Relaxed structures: Ba8Ca

Films of Ba8Ca were cut with (001), (100), (110) or (101) faces. Each has the bulk's composition, and bare surfaces. Indices refer to the conventional cell of the ordered crystal (I4/mmm). On the cubic axes of the simpler crystal in which Ca and Ba aren't told apart, (001) is of the type {100}, (100) is of the type {110}, (110) is of the type {100} and (101) is of the type {311}. The in-plane lattice was held at the bulk's, and all atoms relaxed.

The (001) surface of Ba8Ca (I4/mmm), 9.4 Å film, relaxed in r2SCAN:
27
Lattice="13.2316 0 0 0 13.2316 0 0 0 19.2392" pbc="T T F"
Ba 6.616 2.337 6.251
Ba 2.337 6.616 6.251
Ba 10.895 6.616 6.251
Ba 6.616 10.895 6.251
Ba 2.151 2.151 6.439
Ba 11.08 2.151 6.439
Ba 2.151 11.08 6.439
Ba 11.08 11.08 6.439
Ca 6.616 6.616 6.765
Ca 0 0 9.62
Ba 4.423 0 9.62
Ba 8.808 0 9.62
Ba 0 4.423 9.62
Ba 4.419 4.419 9.62
Ba 8.813 4.419 9.62
Ba 0 8.808 9.62
Ba 4.419 8.813 9.62
Ba 8.813 8.813 9.62
Ca 6.616 6.616 12.474
Ba 2.151 2.151 12.8
Ba 11.08 2.151 12.8
Ba 2.151 11.08 12.8
Ba 11.08 11.08 12.8
Ba 6.616 2.337 12.988
Ba 2.337 6.616 12.988
Ba 10.895 6.616 12.988
Ba 6.616 10.895 12.988

The (001) surface of Ba8Ca (I4/mmm), 9.4 Å film, relaxed in PBEsol:
27
Lattice="12.7644 0 0 0 12.7644 0 0 0 19.2392" pbc="T T F"
Ba 6.382 2.24 6.426
Ba 2.24 6.382 6.426
Ba 10.525 6.382 6.426
Ba 6.382 10.525 6.426
Ba 2.089 2.089 6.563
Ba 10.676 2.089 6.563
Ba 2.089 10.676 6.563
Ba 10.676 10.676 6.563
Ca 6.382 6.382 6.9
Ca 0 0 9.62
Ba 4.278 0 9.62
Ba 8.487 0 9.62
Ba 4.248 4.248 9.62
Ba 8.517 4.248 9.62
Ba 0 4.278 9.62
Ba 0 8.487 9.62
Ba 4.248 8.517 9.62
Ba 8.517 8.517 9.62
Ca 6.382 6.382 12.339
Ba 2.089 2.089 12.677
Ba 10.676 2.089 12.677
Ba 2.089 10.676 12.677
Ba 10.676 10.676 12.677
Ba 6.382 2.24 12.814
Ba 2.24 6.382 12.814
Ba 10.525 6.382 12.814
Ba 6.382 10.525 12.814

The (100) surface of Ba8Ca (I4/mmm), 12.8 Å film, relaxed in r2SCAN:
18
Lattice="13.2316 0 0 0 6.5738 0 0 0 23.7652" pbc="T T F"
Ba 4.467 0 6.335
Ba 8.765 0 6.335
Ba 0 0 6.737
Ca 6.616 3.287 8.359
Ba 2.297 3.287 8.803
Ba 10.935 3.287 8.803
Ba 4.466 0 10.519
Ba 8.766 0 10.519
Ba 0 0 11.15
Ba 6.616 3.287 12.615
Ba 2.15 3.287 13.246
Ba 11.082 3.287 13.246
Ba 4.319 0 14.962
Ba 8.913 0 14.962
Ca 0 0 15.406
Ba 6.616 3.287 17.029
Ba 2.149 3.287 17.431
Ba 11.083 3.287 17.431

The (100) surface of Ba8Ca (I4/mmm), 12.8 Å film, relaxed in PBEsol:
18
Lattice="12.7644 0 0 0 6.2389 0 0 0 23.7652" pbc="T T F"
Ba 4.3 0 6.559
Ba 8.464 0 6.559
Ba 0 0 6.652
Ca 6.382 3.119 8.627
Ba 2.174 3.119 8.806
Ba 10.59 3.119 8.806
Ba 4.293 0 10.656
Ba 8.472 0 10.656
Ba 0 0 10.964
Ba 6.382 3.119 12.801
Ba 2.09 3.119 13.11
Ba 10.675 3.119 13.11
Ba 4.208 0 14.959
Ba 8.556 0 14.959
Ca 0 0 15.138
Ba 6.382 3.119 17.113
Ba 2.082 3.119 17.206
Ba 10.682 3.119 17.206

The (110) surface of Ba8Ca (I4/mmm), 9.0 Å film, relaxed in r2SCAN:
9
Lattice="9.9166 -0.0501 0 -2.1475 6.2131 0 0 0 18.9262" pbc="T T F"
Ba 5.944 2.055 6.411
Ba 1.825 4.108 6.411
Ba 0 0 6.497
Ba 2.912 1.006 9.463
Ca -1.074 3.107 9.463
Ba 4.857 5.157 9.463
Ba 0 0 12.43
Ba 5.944 2.055 12.515
Ba 1.825 4.108 12.515

The (110) surface of Ba8Ca (I4/mmm), 9.0 Å film, relaxed in PBEsol:
9
Lattice="9.5497 0.0002 0 -2.0381 5.8966 0 0 0 18.9262" pbc="T T F"
Ba 5.718 1.976 6.5
Ba 1.794 3.921 6.5
Ba 0 0 6.587
Ba 2.841 0.982 9.463
Ca -1.019 2.948 9.463
Ba 4.671 4.915 9.463
Ba 0 0 12.339
Ba 5.718 1.976 12.427
Ba 1.794 3.921 12.427

The (101) surface of Ba8Ca (I4/mmm), 11.2 Å film, relaxed in r2SCAN:
18
Lattice="9.9166 -0.0156 0 -1.0738 9.8583 0 0 0 22.3757" pbc="T T F"
Ba 1.836 1.235 6.312
Ba 7.811 7.886 6.312
Ba 5.264 4.164 6.37
Ba 0.814 5.109 8.175
Ba 3.85 8.488 8.175
Ca 7.923 1.775 8.491
Ba -0.241 9.11 10.136
Ba 3.826 2.529 10.169
Ba 6.736 5.769 10.169
Ba -0.268 3.168 12.206
Ba 2.725 6.445 12.24
Ba 5.664 9.771 12.206
Ca 5.551 3.906 13.884
Ba 2.744 0.589 14.2
Ba 8.55 7.051 14.2
Ba 8.21 1.518 16.006
Ba 1.722 4.462 16.063
Ba 4.59 7.654 16.063

The (101) surface of Ba8Ca (I4/mmm), 11.2 Å film, relaxed in PBEsol:
18
Lattice="9.5497 0.0001 0 -1.0191 9.4951 0 0 0 22.3757" pbc="T T F"
Ba 1.728 1.253 6.532
Ba 7.469 7.644 6.532
Ba 4.919 4.16 6.563
Ba 0.755 4.988 8.349
Ba 3.652 8.212 8.349
Ca 7.562 1.786 8.627
Ba 3.645 2.457 10.211
Ba 6.477 5.608 10.211
Ba -0.246 8.8 10.194
Ba -0.211 3.037 12.165
Ba 2.661 6.189 12.182
Ba 5.488 9.38 12.165
Ca 5.423 3.708 13.749
Ba 2.679 0.506 14.026
Ba 8.313 6.777 14.026
Ba 8.066 1.333 15.813
Ba 1.707 4.24 15.843
Ba 4.497 7.345 15.843
